Computed properties of Sn5Ge5Si6 (Cm)

The starting structure is that of Ge (P6_3/mmc), with 3/8 of the Ge replaced by Si and 5/16 of the Ge replaced by Sn in one ordered arrangement.

How was it computed?
Structure relaxed by PBEsol in the program GPAW. Relaxed separately: the machine-learned potential PET-OMat-S.

Computing times, on virtual CPUs of a shared server
Method | k-points | One run
PBEsol (GPAW) | 6×4×6 | 7 min on 8 CPUs
PET-OMat-S | n/a | under 1 s on 1 CPU
One run is the wall time to compute the 16-atom cell from scratch, at fixed geometry with those k-points, plus any analysis of its bands, orbitals and charges, which differs between methods.

Where are the atoms?
The crystal is monoclinic (Cm). Its primitive cell in POSCAR format:
Sn5Ge5Si6
1.0
-4.106 0 0
0 1.8132 6.9696
2.053 13.9895 0.0145
Si Ge Sn
6 5 5
Direct
0.7949 0.2223 0.5898
0.9499 0.0405 0.8998
0.6751 0.0174 0.3503
0.4247 0.9077 0.8495
0.451 0.5563 0.902
0.1687 0.4822 0.3375
0.7043 0.3082 0.4086
0.5407 0.4716 0.0815
0.8345 0.4796 0.6691
0.0781 0.568 0.1562
0.9268 0.4017 0.8535
0.3286 0.0197 0.6573
0.5804 0.1081 0.1609
0.2997 0.6836 0.5994
0.1982 0.7977 0.3963
0.0442 0.9355 0.0884

What does the calculation predict?
Formation energy (eV/atom): PBEsol gives 0.125, PET-OMat-S gives 0.136
Volume per atom (Å³): PBEsol gives 25.01, PET-OMat-S gives 26.01
Bulk modulus (GPa): PET-OMat-S gives 54

It has no band gap in PBEsol. The tight-binding model GFN1-xTB has no result, as it relaxes the crystal to another structure.

What is known of its stability?
At 0 K, PET-OMat-S finds no imaginary vibration in a supercell of 32 atoms. In PBEsol it is unstable against its elements.